Relaxed structures: SmYO2F2

In SmYO2F2, every Sm atom was replaced by La, Pr or Lu. Each began in the structure of SmYO2F2, and the atoms and the lattice relaxed within its symmetry.

LaYO2F2 (R3m), relaxed in PBEsol:
{"group": "R3m", "cell": {"a": 3.905, "c": 19.382}, "sites": [["F", "3a", 0, 0, 0.3747], ["F", "3a", 0, 0, 0.6342], ["La", "3a", 0, 0, 0.2413], ["O", "3a", 0, 0, 0.1182], ["O", "3a", 0, 0, 0.8734], ["Y", "3a", 0, 0, 0.7581]]}

LuYO2F2 (R3m), held on the lattice of SmYO2F2, relaxed in PBEsol:
{"group": "R3m", "cell": {"a": 3.822, "c": 19.057}, "sites": [["F", "3a", 0, 0, 0.3714], ["F", "3a", 0, 0, 0.6295], ["Lu", "3a", 0, 0, 0.7608], ["O", "3a", 0, 0, 0.121], ["O", "3a", 0, 0, 0.8767], ["Y", "3a", 0, 0, 0.2406]]}
